Relaxed structures: SiSn

Films of SiSn with (10-10) faces were cut to different thicknesses. Hydrogen caps every broken bond. The in-plane lattice was held at the bulk's, and all atoms relaxed.

The (10-10) surface of SiSn (P63mc), 3.7 Å film, hydrogen-capped, relaxed in PBE (GPAW):
8
Lattice="7.0375 0 0 0 4.2735 0 0 0 17.5293" pbc="T T F"
H 4.059 2.137 6.539
H 0.408 2.137 6.783
Si 0.904 2.137 8.204
Sn 3.505 2.137 8.179
Si 4.423 0 9.325
Sn 7.024 0 9.35
H 3.927 0 10.746
H 0.541 0 10.991

The (10-10) surface of SiSn (P63mc), 7.4 Å film, hydrogen-capped, relaxed in PBE (GPAW):
12
Lattice="7.0375 0 0 0 4.2735 0 0 0 21.2324" pbc="T T F"
H 4.065 2.137 6.544
H 0.404 2.137 6.782
Si 0.896 2.137 8.207
Sn 3.509 2.137 8.188
Si 4.404 0 9.387
Sn 7.028 0 9.392
Si 0.885 0 11.845
Sn 3.51 0 11.84
Si 4.415 2.137 13.026
Sn 7.028 2.137 13.044
H 3.923 2.137 14.45
H 0.546 2.137 14.689

The (10-10) surface of SiSn (P63mc), 11.1 Å film, hydrogen-capped, relaxed in PBE (GPAW):
16
Lattice="7.0375 0 0 0 4.2735 0 0 0 24.9355" pbc="T T F"
H 4.065 2.137 6.546
H 0.404 2.137 6.784
Si 0.895 2.137 8.209
Sn 3.508 2.137 8.191
Si 4.404 0 9.39
Sn 7.027 0 9.395
Si 0.879 0 11.853
Sn 3.515 0 11.85
Si 4.398 2.137 13.083
Sn 7.034 2.137 13.085
Si 0.885 2.137 15.545
Sn 3.509 2.137 15.54
Si 4.414 0 16.727
Sn 7.027 0 16.745
H 3.922 0 18.152
H 0.546 0 18.39
